Relaxed structures: SnGe2SiO8

In SnGe2SiO8, every Ge atom was replaced by Hf or Pb. Each began in the structure of SnGe2SiO8, and the atoms and the lattice relaxed within its symmetry.

SnGe2SiO8 (Immm), relaxed in r2SCAN (VASP):
{"group": "Immm", "cell": {"a": 5.832, "b": 6.238, "c": 6.378}, "sites": [["Ge", "4e", 0.2469, 0.5, 0.5], ["O", "4i", 0, 0, 0.1929], ["O", "4j", 0, 0.5, 0.3128], ["O", "8n", 0.2212, 0.1935, 0.5], ["Si", "2c", 0, 0, 0.5], ["Sn", "2d", 0, 0.5, 0]]}

SnGe2SiO8 (Immm), relaxed in LDA (ABINIT):
{"group": "Immm", "cell": {"a": 5.803, "b": 6.183, "c": 6.316}, "sites": [["Ge", "4e", 0.2475, 0.5, 0.5], ["O", "4i", 0, 0, 0.1936], ["O", "4j", 0, 0.5, 0.3133], ["O", "8n", 0.2208, 0.1936, 0.5], ["Si", "2c", 0, 0, 0.5], ["Sn", "2d", 0, 0.5, 0]]}

SnHf2SiO8 (Immm), relaxed in r2SCAN (VASP):
{"group": "Immm", "cell": {"a": 6.158, "b": 6.587, "c": 6.589}, "sites": [["Hf", "4e", 0.249, 0, 0], ["O", "4g", 0, 0.2117, 0], ["O", "4h", 0, 0.3006, 0.5], ["O", "8m", 0.2182, 0.5, 0.1843], ["Si", "2d", 0, 0.5, 0], ["Sn", "2c", 0, 0, 0.5]]}

SnHf2SiO8 (Immm), relaxed in LDA (ABINIT):
{"group": "Immm", "cell": {"a": 6.099, "b": 6.516, "c": 6.523}, "sites": [["Hf", "4e", 0.2484, 0, 0], ["O", "4i", 0, 0, 0.2118], ["O", "4j", 0, 0.5, 0.3014], ["O", "8n", 0.2174, 0.1851, 0.5], ["Si", "2c", 0, 0, 0.5], ["Sn", "2d", 0, 0.5, 0]]}

SnPb2SiO8 (Immm), relaxed in r2SCAN (VASP):
{"group": "Immm", "cell": {"a": 6.304, "b": 6.734, "c": 6.752}, "sites": [["O", "4g", 0, 0.2186, 0], ["O", "4h", 0, 0.293, 0.5], ["O", "8m", 0.2191, 0.5, 0.175], ["Pb", "4e", 0.2492, 0, 0], ["Si", "2d", 0, 0.5, 0], ["Sn", "2c", 0, 0, 0.5]]}

SnPb2SiO8 (Immm), relaxed in LDA (ABINIT):
{"group": "Immm", "cell": {"a": 6.278, "b": 6.673, "c": 6.682}, "sites": [["O", "4g", 0, 0.2197, 0], ["O", "4h", 0, 0.2933, 0.5], ["O", "8m", 0.2188, 0.5, 0.1749], ["Pb", "4e", 0.2485, 0, 0], ["Si", "2d", 0, 0.5, 0], ["Sn", "2c", 0, 0, 0.5]]}

SnHf2SiO8 (Immm), held on the lattice of SnGe2SiO8, relaxed in r2SCAN (VASP):
{"group": "Immm", "cell": {"a": 5.832, "b": 6.239, "c": 6.379}, "sites": [["Hf", "4e", 0.2462, 0, 0], ["O", "4i", 0, 0, 0.2197], ["O", "4j", 0, 0.5, 0.2979], ["O", "8n", 0.2179, 0.1863, 0.5], ["Si", "2c", 0, 0, 0.5], ["Sn", "2d", 0, 0.5, 0]]}

SnHf2SiO8 (Immm), held on the lattice of SnGe2SiO8, relaxed in LDA (ABINIT):
{"group": "Immm", "cell": {"a": 5.803, "b": 6.183, "c": 6.316}, "sites": [["Hf", "4e", 0.2456, 0, 0], ["O", "4i", 0, 0, 0.2195], ["O", "4j", 0, 0.5, 0.299], ["O", "8n", 0.2169, 0.1867, 0.5], ["Si", "2c", 0, 0, 0.5], ["Sn", "2d", 0, 0.5, 0]]}
